Relaxed structures from a DFT study of InGaZnO4 (R3m) with Y on 25% of the Zn sites (3.1×10²¹ cm⁻³); crystal with Ga and Zn in separate layers, periodic array of neutral dopants, at the undoped r2SCAN lattice

They can include metastable forms, forms that only their symmetry keeps from distorting, and reference structures, such as a clean host or a free molecule. Many lattices were held, and may come from another functional.

A doped cell at another concentration (9 Ga, 9 In, 36 O, 1 Y and 8 Zn atoms), relaxed in r2SCAN on the undoped crystal's lattice:
63
Lattice="-4.966 8.6013 0 9.932 0 0 4.966 -0.9557 -8.5883" pbc="T T T"
Zn 9.936 1.899 -8.58
O 4.97 0.968 -8.045
O 8.285 0.956 -8.023
O 11.586 0.956 -8.023
O 3.186 3.75 -8.011
O 6.754 3.749 -8.011
O 9.936 3.815 -8.026
O 1.668 6.678 -8.035
O 8.271 6.678 -8.035
O 4.97 6.827 -8.012
O 4.97 4.777 -6.199
Ga 4.97 0.958 -6.063
O 3.313 1.896 -6.069
O 6.627 1.896 -6.07
O 9.936 1.9 -6.094
Ga 9.936 3.809 -6.064
Ga 1.663 6.693 -6.066
Ga 8.276 6.693 -6.066
O 0.004 7.649 -6.091
O 3.313 7.649 -6.069
O 6.626 7.649 -6.069
Ga 8.283 0.952 -6.044
Ga 11.589 0.952 -6.044
Ga 3.284 3.793 -6.022
Ga 6.655 3.793 -6.023
O 1.655 4.779 -6.038
O 8.285 4.778 -6.037
Ga 4.97 6.728 -6.006
O 1.657 0.957 -4.093
O 4.971 0.978 -4.113
O 8.283 0.957 -4.093
O 0.005 3.786 -4.125
O 3.363 3.817 -4.109
O 6.577 3.817 -4.109
O -1.668 6.706 -4.127
O 1.675 6.705 -4.127
O 4.97 6.659 -4.09
In 1.678 4.765 -3.14
In 8.262 4.766 -3.141
In 0.004 7.67 -3.124
In 3.316 1.904 -3.02
In 6.624 1.904 -3.019
In 9.936 1.904 -3.017
In 4.97 4.775 -2.971
In 3.314 7.647 -3.027
In 6.626 7.647 -3.027
O 0.004 5.729 -2.125
O 3.33 -0.019 -1.979
O 6.611 -0.02 -1.979
O 9.936 -0.011 -1.963
O 1.66 2.892 -1.989
O 4.97 2.856 -1.955
O 8.28 2.892 -1.989
O 3.284 5.729 -1.981
O 6.656 5.729 -1.981
Zn 0.004 -0.001 0
Zn 3.278 0.051 -0.023
Zn 6.662 0.051 -0.023
Zn 1.689 2.803 -0.032
Zn 8.25 2.803 -0.032
Y 0.004 5.731 -0.006
Zn 3.378 5.741 -0.03
Zn 6.562 5.741 -0.029

A doped cell (Ga4In4YZn3O16), relaxed in r2SCAN on the undoped crystal's lattice:
{"group": "R3m", "cell": {"a": 6.621, "c": 25.765}, "sites": [["Ga", "3a", 0, 0, 0.5689], ["Ga", "9b", 0.1688, 0.3377, 0.8997], ["In", "3a", 0, 0, 0.7814], ["In", "9b", 0.1688, 0.3375, 0.1207], ["O", "3a", 0, 0, 0.0823], ["O", "3a", 0, 0, 0.4937], ["O", "3a", 0, 0, 0.6456], ["O", "3a", 0, 0, 0.9074], ["O", "9b", 0.0041, 0.5021, 0.0768], ["O", "9b", 0.0081, 0.5041, 0.4925], ["O", "9b", 0.1672, 0.3345, 0.2345], ["O", "9b", 0.1776, 0.3551, 0.9771], ["Y", "3a", 0, 0, 0.0002], ["Zn", "9b", 0.1674, 0.3347, 0.3348]]}
